Trigonal BaBi2ZrO6 from first principles

This crystal was modelled from CaBi2ZrO6 (R3) by replacing Ca by Ba.

Structure relaxed by HSE06 in the program VASP. Also run on that structure: SCAN (VASP). Relaxed separately: r2SCAN (VASP) and the machine-learned potential MACE-MPA-0+D3(BJ).

Computing times, on virtual CPUs of a shared Intel Xeon server
Method | k-points | One run
HSE06 (VASP) | 3×3×3 | 6.9 min on 16 CPUs
r2SCAN (VASP) | 6×6×6 | 6.3 min on 2 CPUs
SCAN (VASP) | 6×6×6 | 12 min on 1 CPU
MACE-MPA-0+D3(BJ) | n/a | under 1 s on 1 CPU
One run is the wall time to compute the 10-atom cell from scratch, at fixed geometry with those k-points, plus any analysis of its bands, orbitals and charges, which differs between methods. Semilocal runs correct the energies, forces and stresses of HSE06 (VASP) for a coarse k-mesh, and a single run's time leaves them out.

Spin-orbit coupling is left out of the properties listed below, though the crystal holds Bi. The HSE06 k-mesh is coarse, which can put its gap about 0.05 eV off.

The crystal is trigonal (R3). Its primitive cell in POSCAR format:
BaBi2ZrO6
1.0
3.0506 1.7613 5.1365
-3.0506 1.7613 5.1365
0 -3.5226 5.1365
O Ba Zr Bi
6 1 1 2
Direct
0.6115 0.8194 0.2145
0.8194 0.2145 0.6115
0.2145 0.6115 0.8194
0.1206 0.6224 0.4273
0.6224 0.4273 0.1206
0.4273 0.1206 0.6224
0.0188 0.0188 0.0188
0.4942 0.4942 0.4942
0.7917 0.7917 0.7917
0.2897 0.2897 0.2897

Ba has 6 O at 2.55 to 2.82 Å; Zr has 6 O at 2.05 to 2.23 Å.

At 0 K, MACE-MPA-0+D3(BJ) finds it unstable, with imaginary vibration in a supercell of 80 atoms (down to 27i cm⁻¹).

Band gap (eV): HSE06 gives 4.13, r2SCAN gives 3.37, SCAN gives 3.32
Formation energy (eV/atom): HSE06 gives −2.190, r2SCAN gives −2.350, MACE-MPA-0+D3(BJ) gives −2.353
Volume per atom (Å³): HSE06 gives 16.56, r2SCAN gives 16.41, MACE-MPA-0+D3(BJ) gives 16.70
Bulk modulus (GPa): MACE-MPA-0+D3(BJ) gives 97
Harmonic-mean electron mass (m_e): r2SCAN gives 0.888

In HSE06 the gap is indirect.